Relaxed structures: CH7Ga3O

In CH7Ga3O, every Ga atom was replaced by Al, In or Tl. Each began in the structure of CH7Ga3O, and the atoms and the lattice relaxed within its symmetry.

CH7Ga3O (P-1), relaxed in r2SCAN+D3(BJ) (VASP):
{"group": "P-1", "cell": {"a": 6.551, "b": 6.658, "c": 8.978, "alpha": 74.09, "beta": 69.06, "gamma": 74.64}, "sites": [["C", "2i", 0.4086, 0.896, 0.7571], ["Ga", "2i", 0.0573, 0.3354, 0.2109], ["Ga", "2i", 0.2357, 0.606, 0.2447], ["Ga", "2i", 0.2837, 0.2237, 0.417], ["H", "2i", 0.0679, 0.7509, 0.3606], ["H", "2i", 0.1015, 0.5908, 0.1148], ["H", "2i", 0.1916, 0.1908, 0.0876], ["H", "2i", 0.1919, 0.6431, 0.6923], ["H", "2i", 0.2111, 0.0045, 0.4726], ["H", "2i", 0.3831, 0.2946, 0.5227], ["H", "2i", 0.4727, 0.6401, 0.1399], ["O", "2i", 0.2666, 0.9614, 0.8589]]}

CH7In3O (P-1), relaxed in r2SCAN+D3(BJ) (VASP):
{"group": "P-1", "cell": {"a": 5.759, "b": 7.87, "c": 9.192, "alpha": 107.42, "beta": 107.2, "gamma": 90.85}, "sites": [["C", "2i", 0.2196, 0.9903, 0.7154], ["H", "2i", 0.0203, 0.7188, 0.1639], ["H", "2i", 0.1852, 0.3865, 0.6146], ["H", "2i", 0.2327, 0.9771, 0.0798], ["H", "2i", 0.2677, 0.1875, 0.3899], ["H", "2i", 0.3347, 0.5472, 0.3781], ["H", "2i", 0.4537, 0.6488, 0.0997], ["H", "2i", 0.4739, 0.7182, 0.8375], ["In", "2i", 0.0289, 0.5773, 0.2883], ["In", "2i", 0.1993, 0.7363, 0.0083], ["In", "2i", 0.2806, 0.2397, 0.2244], ["O", "2i", 0.2364, 0.9616, 0.5902]]}

CH7Al3O (P-1), held on the lattice of CH7Ga3O, relaxed in rVV10 (our DFT code):
{"group": "P-1", "cell": {"a": 6.47, "b": 6.82, "c": 8.607, "alpha": 75.8, "beta": 71.95, "gamma": 79.55}, "sites": [["Al", "2i", 0.0572, 0.7327, 0.7526], ["Al", "2i", 0.1874, 0.5491, 0.2366], ["Al", "2i", 0.1959, 0.2022, 0.4836], ["C", "2i", 0.4583, 0.0661, 0.2808], ["H", "2i", 0.0363, 0.5204, 0.122], ["H", "2i", 0.0567, 0.7119, 0.3557], ["H", "2i", 0.0694, 0.1314, 0.113], ["H", "2i", 0.1399, 0.9696, 0.5743], ["H", "2i", 0.3059, 0.6399, 0.7074], ["H", "2i", 0.3632, 0.2939, 0.5414], ["H", "2i", 0.4337, 0.5808, 0.1403], ["O", "2i", 0.4486, 0.9772, 0.844]]}

CH7Al3O (P-1), held on the lattice of CH7Ga3O, relaxed in r2SCAN+D3(BJ) (VASP):
{"group": "P-1", "cell": {"a": 6.554, "b": 6.661, "c": 8.98, "alpha": 74.18, "beta": 69.09, "gamma": 74.65}, "sites": [["Al", "2i", 0.0917, 0.7076, 0.7277], ["Al", "2i", 0.1657, 0.5521, 0.2455], ["Al", "2i", 0.1801, 0.1924, 0.4827], ["C", "2i", 0.4577, 0.0647, 0.2792], ["H", "2i", 0.0129, 0.4472, 0.845], ["H", "2i", 0.0444, 0.1556, 0.136], ["H", "2i", 0.0756, 0.7373, 0.3538], ["H", "2i", 0.149, 0.945, 0.5578], ["H", "2i", 0.3375, 0.2749, 0.5431], ["H", "2i", 0.3467, 0.6076, 0.6756], ["H", "2i", 0.4117, 0.5493, 0.1315], ["O", "2i", 0.4368, 0.9754, 0.844]]}
